Relaxed structures: Mg2Pt4AlSi3

One point defect at a time was put into Mg2Pt4AlSi3: Si-on-Mg antisite; Al vacancy; Pt-on-Si antisite (8-fold site). The perfect cell has 40 atoms. Its lattice was held, and the atoms relaxed.

Mg2Pt4AlSi3 (P-4m2), relaxed in r2SCAN:
{"group": "P-4m2", "cell": {"a": 3.912, "c": 10.709}, "sites": [["Al", "1c", 0.5, 0.5, 0.5], ["Mg", "2g", 0, 0.5, 0.2572], ["Pt", "1a", 0, 0, 0], ["Pt", "1b", 0.5, 0.5, 0], ["Pt", "2g", 0, 0.5, 0.6448], ["Si", "1d", 0, 0, 0.5], ["Si", "2g", 0, 0.5, 0.862]]}

Mg2Pt4AlSi3 (P-4m2), relaxed in PBEsol:
{"group": "P-4m2", "cell": {"a": 3.894, "c": 10.732}, "sites": [["Al", "1c", 0.5, 0.5, 0.5], ["Mg", "2g", 0, 0.5, 0.2555], ["Pt", "1a", 0, 0, 0], ["Pt", "1b", 0.5, 0.5, 0], ["Pt", "2g", 0, 0.5, 0.6447], ["Si", "1d", 0, 0, 0.5], ["Si", "2g", 0, 0.5, 0.8617]]}

A neutral Si-on-Mg antisite in Mg2Pt4AlSi3 (P-4m2), 40-atom cell, relaxed in r2SCAN:
40
Lattice="0 7.8237 0 -7.8237 0 0 3.9118 3.9118 10.7093" pbc="T T T"
Pt -3.912 3.902 0.04
Pt -3.912 7.833 0.04
Pt -5.876 5.868 0.088
Pt -1.948 5.868 0.088
Si -5.921 3.847 1.451
Si -1.903 3.847 1.451
Si -5.921 7.889 1.451
Si -1.903 7.889 1.451
Mg -3.912 1.956 2.712
Mg -3.912 5.868 2.663
Mg 0 5.868 2.657
Si 0 1.956 3.332
Pt -5.934 3.823 3.791
Pt -1.89 3.823 3.791
Pt -5.934 7.912 3.791
Pt -1.89 7.912 3.791
Al -5.878 5.868 5.246
Al -1.946 5.868 5.246
Si -3.912 3.899 5.275
Si -3.912 7.836 5.275
Si 0 3.896 5.449
Si 0 7.84 5.449
Al -1.944 9.78 5.463
Al 1.944 9.78 5.463
Pt -3.912 5.868 6.791
Pt 0 5.868 6.881
Pt -3.912 9.78 6.909
Pt 0 9.78 7.023
Mg -1.992 3.948 7.951
Mg 1.992 3.948 7.951
Mg -1.992 7.788 7.951
Mg 1.992 7.788 7.951
Si -3.912 5.868 9.124
Si 0 5.868 9.206
Si -3.912 9.78 9.225
Si 0 9.78 9.329
Pt -3.912 3.917 10.608
Pt -1.959 5.868 10.614
Pt 1.959 5.868 10.614
Pt -3.912 7.818 10.608

A neutral Si-on-Mg antisite in Mg2Pt4AlSi3 (P-4m2), 40-atom cell, relaxed in PBEsol:
40
Lattice="0 7.787 0 -7.787 0 0 3.8935 3.8935 10.7323" pbc="T T T"
Pt -3.894 3.882 0.066
Pt -5.851 5.84 0.112
Pt -1.937 5.84 0.112
Pt -3.894 7.799 0.066
Si -5.908 3.804 1.468
Si -1.879 3.804 1.468
Si -5.908 7.876 1.468
Si -1.879 7.876 1.468
Mg -3.894 1.947 2.73
Mg -3.894 5.84 2.654
Mg 0 5.84 2.678
Si 0 1.947 3.096
Pt -5.909 3.806 3.81
Pt -1.878 3.806 3.81
Pt -5.909 7.874 3.81
Pt -1.878 7.874 3.81
Si -3.894 3.88 5.292
Al -5.851 5.84 5.266
Al -1.936 5.84 5.266
Si -3.894 7.801 5.292
Si 0 3.876 5.45
Si 0 7.804 5.45
Al -1.926 9.734 5.467
Al 1.926 9.734 5.467
Pt -3.894 5.84 6.809
Pt 0 5.84 6.894
Pt -3.894 9.734 6.924
Pt 0 9.734 7.043
Mg -1.974 3.927 7.981
Mg 1.974 3.927 7.981
Mg -1.974 7.754 7.981
Mg 1.974 7.754 7.981
Si -3.894 5.84 9.142
Si 0 5.84 9.221
Si -3.894 9.734 9.249
Si 0 9.734 9.368
Pt -3.894 3.897 10.633
Pt -1.947 5.84 10.615
Pt 1.947 5.84 10.615
Pt -3.894 7.784 10.633

A neutral Al vacancy in Mg2Pt4AlSi3 (P-4m2), 40-atom cell, relaxed in r2SCAN:
{"group": "I-4m2", "cell": {"a": 7.824, "c": 21.419}, "sites": [["Al", "2d", 0, 0.5, 0.75], ["Al", "4e", 0, 0, 0.2477], ["Mg", "8i", 0, 0.2497, 0.8716], ["Mg", "8i", 0, 0.2538, 0.3643], ["Pt", "2a", 0, 0, 0], ["Pt", "2b", 0, 0, 0.5], ["Pt", "4f", 0, 0.5, 0.5017], ["Pt", "8g", 0.2498, 0.2498, 0], ["Pt", "8i", 0, 0.2489, 0.6782], ["Pt", "8i", 0, 0.2563, 0.1784], ["Si", "8h", 0.2465, 0.2535, 0.25], ["Si", "8i", 0, 0.248, 0.5692], ["Si", "8i", 0, 0.2538, 0.0693]]}

A neutral Al vacancy in Mg2Pt4AlSi3 (P-4m2), 40-atom cell, relaxed in PBEsol:
{"group": "I-4m2", "cell": {"a": 7.787, "c": 21.465}, "sites": [["Al", "2d", 0, 0.5, 0.75], ["Al", "4e", 0, 0, 0.2461], ["Mg", "8i", 0, 0.2496, 0.8724], ["Mg", "8i", 0, 0.2512, 0.3667], ["Pt", "2a", 0, 0, 0], ["Pt", "2b", 0, 0, 0.5], ["Pt", "4f", 0, 0.5, 0.5028], ["Pt", "8g", 0.2499, 0.2499, 0], ["Pt", "8i", 0, 0.2475, 0.6789], ["Pt", "8i", 0, 0.2603, 0.1784], ["Si", "8h", 0.2449, 0.2551, 0.25], ["Si", "8i", 0, 0.2473, 0.5698], ["Si", "8i", 0, 0.2545, 0.0692]]}

A neutral Pt-on-Si antisite (8-fold site) in Mg2Pt4AlSi3 (P-4m2), 40-atom cell, relaxed in r2SCAN:
{"group": "I-4m2", "cell": {"a": 7.824, "c": 21.419}, "sites": [["Al", "8g", 0.2404, 0.2404, 0], ["Mg", "8i", 0, 0.2183, 0.8908], ["Mg", "8i", 0, 0.226, 0.3751], ["Pt", "2a", 0, 0, 0], ["Pt", "2c", 0, 0.5, 0.25], ["Pt", "2d", 0, 0.5, 0.75], ["Pt", "4e", 0, 0, 0.2517], ["Pt", "8h", 0.2498, 0.2502, 0.75], ["Pt", "8i", 0, 0.2461, 0.5724], ["Pt", "8i", 0, 0.307, 0.0785], ["Si", "2b", 0, 0, 0.5], ["Si", "4f", 0, 0.5, 0.5099], ["Si", "8i", 0, 0.2457, 0.1838], ["Si", "8i", 0, 0.2588, 0.6804]]}

A neutral Pt-on-Si antisite (8-fold site) in Mg2Pt4AlSi3 (P-4m2), 40-atom cell, relaxed in PBEsol:
{"group": "I-4m2", "cell": {"a": 7.787, "c": 21.465}, "sites": [["Al", "8g", 0.24, 0.24, 0], ["Mg", "8i", 0, 0.2191, 0.8896], ["Mg", "8i", 0, 0.2278, 0.3734], ["Pt", "2a", 0, 0, 0], ["Pt", "2c", 0, 0.5, 0.25], ["Pt", "2d", 0, 0.5, 0.75], ["Pt", "4e", 0, 0, 0.2517], ["Pt", "8h", 0.2499, 0.2501, 0.75], ["Pt", "8i", 0, 0.2451, 0.5724], ["Pt", "8i", 0, 0.3071, 0.0781], ["Si", "2b", 0, 0, 0.5], ["Si", "4f", 0, 0.5, 0.5103], ["Si", "8i", 0, 0.2459, 0.1833], ["Si", "8i", 0, 0.2596, 0.6803]]}
